Tetragonal Mg2SmCr9 from first principles

The starting structure is that of CaCu9Cd2 (P4/mbm), with Ca replaced by Sm, Cu replaced by Cr, and Cd replaced by Mg.

Method
VASP relaxed the atoms and the lattice in PBE, with PBE PAW potentials (Mg, Cr_pv, Sm_3), a 520 eV cutoff, Gaussian smearing of 0.1 eV and 3×3×5 k-points along the computed cell's own vectors. The spins are collinear and spin–orbit coupling is left out, so no moment has an orbital part. An atom's moment is the part within a sphere round it, so the atoms' moments needn't add up to the cell's. In a test, such moments on V to Ni lay typically 0.2 to 0.4 μB from measured ordered moments.

Computing times, on virtual CPUs of a shared Intel Xeon server
Method | k-points | Work | Runs | Total CPU time
PBE (VASP) | 3×3×5 | 1 cell of 24 atoms, relaxed | 3 | 1.7 h
A total includes any relaxation, mostly from another method's geometry, and further runs for band edges, spin states, other properties or references, whose cells and meshes can differ.

The 4f electrons of Sm are frozen in the core, as in Sm³⁺, so no computed moment includes theirs. By Hund's rules the free ion has 0.71 μB, from spin and orbit together, and a crystal's field can lower that. The PBE formation energy is against the pure elements, each relaxed by the same method, and has no fitted corrections. In a test on known compounds, such values lay typically 0.05 eV per atom from measured enthalpies, and over 0.18 in one case of ten.

Results
Property | Method and value
Net spin moment of the 24-atom cell, without the 4f electrons of Sm | PBE gives 3.49 μB
Formation energy | PBE gives 0.432 eV/atom
Volume | PBE gives 14.76 Å³ per atom

In PBE the state given has antiparallel spins that don't cancel, and no gap or one of under 0.1 eV. Its spins started with sizes of 3 μB on Cr. The crystal was relaxed from a start with parallel spins. No other order was tried, so the true one is left open. The relaxation kept the symmetry of the atoms and their starting spins. Any distortions of under 0.02 Å were then averaged out.

As the formation energy is positive, the crystal is unstable against its elements in this method.

Structure
The crystal is tetragonal (P4/mbm). Its 24-atom cell in JSON:
{"lattice_angstrom": [[8.2988, 0.0, 0.0], [0.0, 8.2988, 0.0], [0.0, 0.0, 5.1426]], "species": ["Mg", "Mg", "Mg", "Mg", "Cr", "Cr", "Cr", "Cr", "Cr", "Cr", "Cr", "Cr", "Cr", "Cr", "Cr", "Cr", "Cr", "Cr", "Cr", "Cr", "Cr", "Cr", "Sm", "Sm"], "fractional": [[0.1182, 0.6182, 0.0], [0.8818, 0.3818, 0.0], [0.3818, 0.1182, 0.0], [0.6182, 0.8818, 0.0], [0.5691, 0.7125, 0.5], [0.4309, 0.2875, 0.5], [0.9309, 0.2125, 0.5], [0.0691, 0.7875, 0.5], [0.7125, 0.4309, 0.5], [0.2875, 0.5691, 0.5], [0.2125, 0.0691, 0.5], [0.7875, 0.9309, 0.5], [0.0, 0.5, 0.5], [0.5, 0.0, 0.5], [0.3194, 0.8194, 0.7489], [0.6806, 0.1806, 0.7489], [0.1806, 0.3194, 0.7489], [0.8194, 0.6806, 0.7489], [0.6806, 0.1806, 0.2511], [0.3194, 0.8194, 0.2511], [0.8194, 0.6806, 0.2511], [0.1806, 0.3194, 0.2511], [0.5, 0.5, 0.0], [0.0, 0.0, 0.0]]}

Spin moments in μB, without the 4f electrons of Sm, in the same order of atoms:
PBE: 0.00 0.00 0.00 0.00 −0.40 −0.40 −0.40 −0.40 −0.40 −0.40 −0.40 −0.40 −0.10 −0.10 0.82 0.82 0.82 0.82 0.82 0.82 0.82 0.82 −0.01 −0.01